Crystal record: W2TeSSe2 (Pm)

This crystal was modelled from WSSe (Pm; itself made from WSe2 by substitution) by replacing 50% of the S by Te in an ordered pattern.

Method
The geometry is from r2SCAN+rVV10 (VASP, 450 eV cutoff) under symmetry constraints. Single-point runs followed with G0W0@PBE (VASP). Values from rev-vdW-DF2 (VASP) follow a separate relaxation.

Computing times, on virtual CPUs of a shared Intel Xeon server
Method | k-points | One run
r2SCAN+rVV10 (VASP) | 4×7×2 | not given
rev-vdW-DF2 (VASP) | 4×7×2 | not given
r2SCAN (VASP) | 4×7×2 | not given
HSE06@PBE (GPAW) | 2×4×1 | 1.8 min on 2 CPUs
G0W0@PBE (VASP) | 2×3×1 | not given
One run is the wall time to compute the 12-atom cell from scratch, at fixed geometry with those k-points, plus any analysis of its bands, orbitals and charges, which differs between methods.

The G0W0@PBE k-mesh misses a band edge, which was reached by a step of 0.47 eV along the r2SCAN+rVV10 bands. Spin-orbit coupling is left out of the properties listed below, though the crystal holds Te and W. The formation energy's elemental references include the S8 molecule.

Structure
data_W2TeSSe2
_symmetry_space_group_name_H-M 'Pm'
_symmetry_Int_Tables_number 6
_cell_length_a 5.753
_cell_length_b 3.328
_cell_length_c 13.344
_cell_angle_alpha 90
_cell_angle_beta 90.01
_cell_angle_gamma 90
loop_
_atom_site_label
_atom_site_fract_x
_atom_site_fract_y
_atom_site_fract_z
S1 0.829 0.5 0.1265
Te1 0.1688 0.5 0.8915
Te2 0.3312 0 0.3826
S2 0.3329 0 0.1297
Se1 0.6687 0 0.8744
Se2 0.8316 0.5 0.3657
Se3 0.6709 0 0.6238
Se4 0.167 0.5 0.6272
W1 0.8312 0.5 0.7497
W2 0.6688 0 0.2402
W3 0.3397 0 0.7491
W4 0.1603 0.5 0.2396

Stability
Its r2SCAN+rVV10 energy of mixing from WSSe and WTeSe in the Pm structure is +14 meV/atom.

Properties
Property | r2SCAN+rVV10 | G0W0@PBE | rev-vdW-DF2
Band gap (eV) | 0.89 | 1.15 | 0.73
Formation energy (eV/atom) | −0.538 | n/a | −0.504
Volume per atom (Å³) | 21.29 | n/a | 21.10
Harmonic-mean hole mass (m_e) | 0.89 | n/a | n/a

In r2SCAN+rVV10 the gap is indirect; the valence edge is mainly W d.